Relaxed structures: Li6CoMnN4

Biaxial strain was applied to Li6CoMnN4 in the (001) plane. Positive strain is tensile. Indices refer to the conventional cell of the ordered crystal (I222). On the tetragonal axes of the simpler crystal in which Li and Mn aren't told apart, (001) is of the type {001}. The atoms and the rest of the lattice relaxed, so that the only stress is the imposed one.

Li6CoMnN4 (I222), -1.5% biaxial strain in the (001) plane, relaxed in PBEsol (VASP) (doubtful):
{"group": "I222", "cell": {"a": 4.561, "b": 4.68, "c": 9.413}, "sites": [["Co", "2b", 0, 0.5, 0.5], ["Li", "2c", 0, 0, 0.5], ["Li", "2d", 0, 0.5, 0], ["Li", "4i", 0, 0, 0.261], ["Li", "4j", 0, 0.5, 0.2465], ["Mn", "2a", 0, 0, 0], ["N", "8k", 0.2327, 0.2219, 0.8861]]}

Li6CoMnN4 (I222), -0.75% biaxial strain in the (001) plane, relaxed in PBEsol (VASP) (doubtful):
{"group": "I222", "cell": {"a": 4.596, "b": 4.716, "c": 9.399}, "sites": [["Co", "2a", 0, 0, 0], ["Li", "2c", 0, 0, 0.5], ["Li", "2d", 0, 0.5, 0], ["Li", "4i", 0, 0, 0.2535], ["Li", "4j", 0, 0.5, 0.2392], ["Mn", "2b", 0, 0.5, 0.5], ["N", "8k", 0.2323, 0.279, 0.6135]]}

Li6CoMnN4 (I222), +0.75% biaxial strain in the (001) plane, relaxed in PBEsol (VASP) (doubtful):
{"group": "I222", "cell": {"a": 4.666, "b": 4.787, "c": 9.376}, "sites": [["Co", "2b", 0, 0.5, 0.5], ["Li", "2c", 0, 0, 0.5], ["Li", "2d", 0, 0.5, 0], ["Li", "4i", 0, 0, 0.2603], ["Li", "4j", 0, 0.5, 0.2466], ["Mn", "2a", 0, 0, 0], ["N", "8k", 0.2314, 0.2191, 0.8872]]}

Li6CoMnN4 (I222), +1.5% biaxial strain in the (001) plane, relaxed in PBEsol (VASP) (doubtful):
{"group": "I222", "cell": {"a": 4.7, "b": 4.823, "c": 9.366}, "sites": [["Co", "2a", 0, 0, 0], ["Li", "2c", 0, 0, 0.5], ["Li", "2d", 0, 0.5, 0], ["Li", "4i", 0, 0, 0.2533], ["Li", "4j", 0, 0.5, 0.24], ["Mn", "2b", 0, 0.5, 0.5], ["N", "8k", 0.2309, 0.2819, 0.6124]]}

Li6CoMnN4 (I222), +1.5% biaxial strain in the (001) plane, other dimensions held, relaxed in PBEsol (VASP) (doubtful):
{"group": "I222", "cell": {"a": 4.7, "b": 4.823, "c": 9.387}, "sites": [["Co", "2a", 0, 0, 0], ["Li", "2c", 0, 0, 0.5], ["Li", "2d", 0, 0.5, 0], ["Li", "4i", 0, 0, 0.2531], ["Li", "4j", 0, 0.5, 0.2402], ["Mn", "2b", 0, 0.5, 0.5], ["N", "8k", 0.2308, 0.282, 0.6123]]}
